Monoclinic Ag2CuAl3 from first principles

The starting structure is that of Al (Fm-3m), with 1/3 of the Al replaced by Ag and 1/6 of the Al replaced by Cu in one ordered arrangement.

Method
Structure relaxed by r2SCAN in our DFT code. Relaxed separately: the hybrid HSE06 (our DFT code).

Computing times, on virtual CPUs of a shared AMD EPYC server
Method | k-points | One run
r2SCAN (our DFT code) | 7×12×6 | 89 s on 1 CPU
r2SCAN (VASP) | 7×12×6 | not given
r2SCAN+D3(BJ)-ATM (our DFT code) | 7×12×6 | 62 s on 1 CPU
HSE06 (our DFT code) | 6×10×5 | 55 s on 4 CPUs
One run is the wall time to compute the 6-atom cell from scratch, at fixed geometry with those k-points, plus any analysis of its bands, orbitals and charges, which differs between methods.

The plasma energy is the unscreened one, from the bands' slopes on the Fermi surface, which was sampled on a fine grid of its own, and not on the k-mesh. It is not the plasmon's energy, which is shifted by transitions between bands. Among metals that have been measured, Drude fits to optical data mostly come within 10% of such values for simple and noble metals. They are up to about 40% lower for transition metals and their compounds, and lower still for strongly correlated ones. The mean over directions is a root mean square. The product ρλ of resistivity and mean free path follows from the Fermi surface alone, which was sampled on a fine grid of its own, and not on the k-mesh. It assumes one mean free path λ for all electrons, and gives neither ρ nor λ by itself. The smaller it is, the less resistivity a thin film's or wire's surfaces add. As a guide to real films it is rough: among metals that have been measured, fits to resistivity against thickness match it for some, and are larger for most, at times tenfold. The mean over directions is a harmonic one. HSE06 tends to make a metal's bands too wide and its moments too large, so a GGA is often nearer to measurement.

Properties
Method | Formation energy (eV/atom) | Volume per atom (Å³) | Drude plasma energy (mean over directions), in eV | Resistivity times mean free path, ρλ (mean over directions), in 10⁻¹⁶ Ω m²
r2SCAN | −0.020 | 15.45 | 6.24 | 12.4
HSE06 | −0.041 | 15.84 | n/a | n/a

It has no band gap in r2SCAN. It has none in HSE06 either.

Stability
At 0 K, PBEsol in our DFT code finds no imaginary vibration in a supercell of 144 atoms.

Structure
Monoclinic, Pm (No. 6), with a = 4.864 Å, b = 2.917 Å, c = 6.533 Å, β = 90.2°
Al 1a (0.348, 0, 0.318), 1b (0.828, 1/2, 0.331), 1a (0.649, 0, 0.685)
Cu 1b (0.509, 1/2, 0.006)
Ag 1a (0.002, 0, 0.007), 1b (0.164, 1/2, 0.654)